Trigonal BeMgZnTe3 from first principles

This crystal was built from BeHgZnTe3 (P3m1; itself made from ZnTe by substitution) by replacing Hg by Mg.

PBEsol: plane-wave DFT (VASP), gave the structure
HSE06@PBE: hybrid DFT (GPAW), at the PBEsol geometry
PET-OMAD-S: machine-learned potential, relaxed for itself

Computing times, on virtual CPUs of a shared server
Method | k-points | One run
PBEsol (VASP) | 7×7×2 | not given
HSE06@PBE (GPAW) | 4×4×1 | 26 s on 2 CPUs
PET-OMAD-S | n/a | under 1 s on 1 CPU
One run is the wall time to compute the 6-atom cell from scratch, at fixed geometry with those k-points, plus any analysis of its bands, orbitals and charges, which differs between methods.

Spin-orbit coupling is left out of the properties listed below, though the crystal holds Te. The thermal expansion is from quasi-harmonic theory to first order, for the perfect crystal. Against 85 measured crystals, PBEsol's mean coefficient was typically 8% off in insulators and 12% in metals, mostly too low, and one time in ten a quarter off or more. The phonons were computed in supercells, with k-meshes of their own. The learned potential's expansion is only a rough guide: typically 10% off PBEsol's, and at times a third or more.

data_BeMgZnTe3
_symmetry_space_group_name_H-M 'P3m1'
_symmetry_Int_Tables_number 156
_cell_length_a 4.25
_cell_length_b 4.25
_cell_length_c 10.604
_cell_angle_alpha 90
_cell_angle_beta 90
_cell_angle_gamma 120
loop_
_atom_site_label
_atom_site_fract_x
_atom_site_fract_y
_atom_site_fract_z
Be1 0.6667 0.3333 0.1744
Zn1 0 0 0.4879
Te1 0 0 0.7345
Te2 0.6667 0.3333 0.4029
Te3 0.3333 0.6667 0.107
Mg1 0.3333 0.6667 0.8433

Property | PBEsol | HSE06@PBE | PET-OMAD-S
Band gap (eV) | 1.77 | 2.71 | n/a
Formation energy (eV/atom) | −0.466 | n/a | −0.473
Volume per atom (Å³) | 27.65 | n/a | 27.64
Mean linear thermal expansion coefficient at 300 K (10⁻⁶/K) | 6.53 | n/a | 7.62

In PBEsol the gap is direct; the valence edge is mainly Te p; the conduction edge is mainly Te s and Zn s.

At 0 K, PBEsol finds no imaginary vibration at the zone centre.